Relaxed structures: TaRu

In TaRu, every Ru atom was replaced by Co or Ni. Each began in the structure of TaRu, and the atoms and the lattice relaxed within its symmetry.

TaNi (Pm-3m), held on the lattice of TaRu, spin-polarized, relaxed in PBEsol (GPAW):
{"group": "Pm-3m", "cell": {"a": 3.142}, "sites": [["Ni", "1a", 0, 0, 0], ["Ta", "1b", 0.5, 0.5, 0.5]]}

TaNi (Pm-3m), held on the lattice of TaRu, spin-polarized, relaxed in LDA (VASP):
{"group": "Pm-3m", "cell": {"a": 3.124}, "sites": [["Ni", "1a", 0, 0, 0], ["Ta", "1b", 0.5, 0.5, 0.5]]}

TaNi (Pm-3m), held on the lattice of TaRu, spin-polarized, relaxed in r2SCAN (VASP) (doubtful):
{"group": "Pm-3m", "cell": {"a": 3.16}, "sites": [["Ni", "1a", 0, 0, 0], ["Ta", "1b", 0.5, 0.5, 0.5]]}
